Relaxed structures: InAlBi2

Films of InAlBi2 with (010) faces were cut to different thicknesses. Each has the bulk's composition, and bare surfaces. Indices refer to the conventional cell of the ordered crystal (Amm2). The in-plane lattice was held at the bulk's, and all atoms relaxed.

InAlBi2 (Amm2), relaxed in PBEsol:
{"group": "Amm2", "cell": {"a": 5.41, "b": 6.041, "c": 6.66}, "sites": [["Al", "2b", 0.5, 0, 0.3782], ["Bi", "2a", 0, 0, 0.164], ["Bi", "2b", 0.5, 0, 0.8382], ["In", "2a", 0, 0, 0.6195]]}

The (010) surface of InAlBi2 (Amm2), 6.0 Å film, relaxed in PBEsol:
8
Lattice="6.6594 0 0 0 5.4105 0 0 0 16.0248" pbc="T T F"
Bi 2.106 0 6.046
Bi 4.506 2.705 6.207
In 5.813 0 7.048
Al 0.894 2.705 7.007
In 2.484 0 8.977
Al 4.223 2.705 9.018
Bi 1.176 2.705 9.818
Bi 5.436 0 9.979

The (010) surface of InAlBi2 (Amm2), 9.1 Å film, relaxed in PBEsol:
12
Lattice="6.6594 0 0 0 5.4105 0 0 0 19.0495" pbc="T T F"
Bi 2.266 0 6.217
In 5.898 0 6.52
Al 0.91 2.705 6.696
Bi 4.333 2.705 6.658
In 2.463 0 9.525
Bi 5.526 0 9.525
Bi 1.064 2.705 9.525
Al 4.087 2.705 9.525
Al 0.91 2.705 12.354
Bi 4.333 2.705 12.392
In 5.898 0 12.529
Bi 2.266 0 12.833

The (010) surface of InAlBi2 (Amm2), 12.1 Å film, relaxed in PBEsol:
16
Lattice="6.6594 0 0 0 5.4105 0 0 0 22.0743" pbc="T T F"
Bi 2.155 0 6.012
Bi 4.379 2.705 6.539
In 5.884 0 6.795
Al 0.876 2.705 6.857
In 2.518 0 8.989
Al 4.144 2.705 9.383
Bi 5.524 0 9.745
Bi 1.157 2.705 9.734
Bi 2.195 0 12.329
Bi 4.487 2.705 12.341
Al 0.815 2.705 12.691
In 5.848 0 13.085
Al 4.205 2.705 15.218
In 2.555 0 15.279
Bi 1.049 2.705 15.535
Bi 5.485 0 16.063
